Relaxed structures: Fe2CoNi

In Fe2CoNi, every Ni atom was replaced by Pd or Pt. Each began in the structure of Fe2CoNi, and the atoms and the lattice relaxed within its symmetry.

Fe2CoNi (I4/mmm), spin-polarized, relaxed in PBEsol (VASP):
{"group": "I4/mmm", "cell": {"a": 3.541, "c": 6.864}, "sites": [["Co", "2b", 0, 0, 0.5], ["Fe", "4d", 0, 0.5, 0.25], ["Ni", "2a", 0, 0, 0]]}

Fe2CoNi (I4/mmm), spin-polarized, relaxed in vdW-DF2 (VASP):
{"group": "I4/mmm", "cell": {"a": 3.722, "c": 6.978}, "sites": [["Co", "2b", 0, 0, 0.5], ["Fe", "4d", 0, 0.5, 0.25], ["Ni", "2a", 0, 0, 0]]}

Fe2CoPd (I4/mmm), spin-polarized, relaxed in PBEsol (VASP):
{"group": "I4/mmm", "cell": {"a": 3.66, "c": 7.18}, "sites": [["Co", "2b", 0, 0, 0.5], ["Fe", "4d", 0, 0.5, 0.25], ["Pd", "2a", 0, 0, 0]]}

Fe2CoPd (I4/mmm), spin-polarized, relaxed in vdW-DF2 (VASP):
{"group": "I4/mmm", "cell": {"a": 3.84, "c": 7.371}, "sites": [["Co", "2b", 0, 0, 0.5], ["Fe", "4d", 0, 0.5, 0.25], ["Pd", "2a", 0, 0, 0]]}

Fe2CoPt (I4/mmm), spin-polarized, relaxed in vdW-DF2 (VASP):
{"group": "I4/mmm", "cell": {"a": 3.824, "c": 7.5}, "sites": [["Co", "2b", 0, 0, 0.5], ["Fe", "4d", 0, 0.5, 0.25], ["Pt", "2a", 0, 0, 0]]}

Fe2CoPd (I4/mmm), held on the lattice of Fe2CoNi, spin-polarized, relaxed in PBEsol (VASP):
{"group": "I4/mmm", "cell": {"a": 3.544, "c": 6.858}, "sites": [["Co", "2b", 0, 0, 0.5], ["Fe", "4d", 0, 0.5, 0.25], ["Pd", "2a", 0, 0, 0]]}

Fe2CoPd (I4/mmm), held on the lattice of Fe2CoNi, spin-polarized, relaxed in vdW-DF2 (VASP):
{"group": "I4/mmm", "cell": {"a": 3.721, "c": 6.978}, "sites": [["Co", "2b", 0, 0, 0.5], ["Fe", "4d", 0, 0.5, 0.25], ["Pd", "2a", 0, 0, 0]]}
